CdZn5S4Te2 (Cm)

The starting structure is that of ZnS (F-43m), with 1/3 of the S replaced by Te and 1/6 of the Zn replaced by Cd in one ordered arrangement.

The geometry is from PBEsol (Quantum ESPRESSO, 45 Ry cutoff) under symmetry constraints. Single-point runs followed with the hybrid PBE0@PBE (GPAW). Values from the machine-learned potential MACE-MPA-0+D3(BJ) follow a separate relaxation.

Computing times, on virtual CPUs of a shared server
Method | k-points | One run
PBEsol (Quantum ESPRESSO) | 6×6×6 | not given
GLLB-SC (GPAW) | 6×6×6 | 5.2 min on 6 CPUs
PBE0@PBE (GPAW) | 4×4×4 | 40 min on 8 CPUs
MACE-MPA-0+D3(BJ) | n/a | under 1 s on 1 CPU
One run is the wall time to compute the 12-atom cell from scratch, at fixed geometry with those k-points, plus any analysis of its bands, orbitals and charges, which differs between methods.

Spin-orbit coupling is left out of the properties listed below, though the crystal holds Te. The formation energy's elemental references include the S8 molecule.

Band gap (eV): PBEsol gives 0.68, PBE0@PBE gives 2.31
Formation energy (eV/atom): PBEsol gives −0.607, MACE-MPA-0+D3(BJ) gives −0.647
Volume per atom (Å³): PBEsol gives 22.65, MACE-MPA-0+D3(BJ) gives 22.86
Bulk modulus (GPa): MACE-MPA-0+D3(BJ) gives 63

In PBEsol the gap is nearly direct; the valence edge is mainly Te p; the conduction edge is mainly Zn s and S s.

At 0 K, MACE-MPA-0+D3(BJ) finds no imaginary vibration in a supercell of 48 atoms.

The crystal is monoclinic, Cm (No. 8), with a = 13.339 Å, b = 3.987 Å, c = 11.266 Å, β = 114.9°. Its sites are S 2a (0.8165, 0, 0.5401), 2a (0.1792, 0, 0.7257), 2a (0.8329, 0, 0.0409), 2a (0.1713, 0, 0.2060); Zn 2a (0.0008, 0, 0.0201), 2a (0.3176, 0, 0.1445), 2a (0.6802, 0, 0.3246), 2a (0.3181, 0, 0.6533), 2a (0.6842, 0, 0.8381); Cd 2a (0.9995, 0, 0.5260); Te 2a (0.4987, 0, 0.3582), 2a (0.5011, 0, 0.8725).